Relaxed structures: TaTiSi2

Films of TaTiSi2 were cut with (010) or (100) faces. Each has the bulk's composition, and bare surfaces. Indices refer to the conventional cell of the ordered crystal (Cmmm). The in-plane lattice was held at the bulk's, and all atoms relaxed.

The (010) surface of TaTiSi2 (Cmmm), 11.4 Å film, relaxed in PBE (GPAW):
20
Lattice="3.5741 0 0 0 7.5395 0 0 0 22.1422" pbc="T T F"
Ta 1.787 0 6.509
Ti 1.787 3.77 6.541
Si 0 1.908 6.614
Si 0 5.632 6.614
Ta 0 0 8.671
Ti 0 3.77 8.716
Si 1.787 1.924 8.909
Si 1.787 5.615 8.909
Ta 1.787 0 11.071
Si 0 1.938 11.071
Ti 1.787 3.77 11.071
Si 0 5.602 11.071
Si 1.787 1.924 13.234
Si 1.787 5.615 13.234
Ti 0 3.77 13.426
Ta 0 0 13.471
Si 0 1.908 15.528
Si 0 5.632 15.528
Ta 1.787 0 15.633
Ti 1.787 3.77 15.601

The (100) surface of TaTiSi2 (Cmmm), 10.7 Å film, relaxed in PBE (GPAW):
24
Lattice="7.5395 0 0 0 4.5739 0 0 0 21.9225" pbc="T T F"
Si 1.856 0.232 6.437
Si 5.683 0.232 6.437
Ti 3.77 2.519 6.471
Ta 0 2.519 6.577
Si 1.941 2.519 8.225
Si 5.599 2.519 8.225
Ta 0 0.232 8.338
Ti 3.77 0.232 8.287
Ti 3.77 2.519 10.035
Si 1.943 0.232 10.085
Si 5.597 0.232 10.085
Ta 0 2.519 10.067
Si 1.943 2.519 11.838
Si 5.597 2.519 11.838
Ta 0 0.232 11.856
Ti 3.77 0.232 11.888
Ta 0 2.519 13.584
Ti 3.77 2.519 13.636
Si 1.941 0.232 13.698
Si 5.599 0.232 13.698
Ta 0 0.232 15.345
Ti 3.77 0.232 15.451
Si 1.856 2.519 15.486
Si 5.683 2.519 15.486
